Relaxed structures: Mn4N

In Mn4N, every Mn atom was replaced by Nb or Ta. Each began in the structure of Mn4N, and the atoms and the lattice relaxed within its symmetry.

Ta4N (Pm-3m), unstable to distortion according to a learned potential, relaxed in PBEsol (VASP):
{"group": "Pm-3m", "cell": {"a": 4.251}, "sites": [["N", "1b", 0.5, 0.5, 0.5], ["Ta", "1a", 0, 0, 0], ["Ta", "3c", 0, 0.5, 0.5]]}
